Relaxed structures: PtPdGeSi

Films of PtPdGeSi with (100) faces were cut to different thicknesses. Each has the bulk's composition, and bare surfaces. Indices refer to the conventional cell of the ordered crystal (Pmn21). The in-plane lattice was held at the bulk's, and all atoms relaxed.

The (100) surface of PtPdGeSi (Pmn21), 7.2 Å film, relaxed in PBEsol (GPAW):
16
Lattice="5.6851 0 0 0 6.0575 0 0 0 18.3673" pbc="T T F"
Ge 0.438 3.469 6.439
Si 3.243 5.703 6.627
Pt 1.429 1.177 6.702
Pd 4.209 1.829 6.672
Pt 4.23 4.201 8.208
Ge 5.379 0.466 8.319
Si 2.475 2.535 8.291
Pd 1.494 4.85 8.322
Pd 4.191 1.822 10.045
Ge 0.306 3.495 10.048
Si 3.21 5.563 10.076
Pt 1.455 1.172 10.159
Si 2.442 2.674 11.741
Pt 4.256 4.206 11.665
Pd 1.476 4.858 11.696
Ge 5.247 0.44 11.929
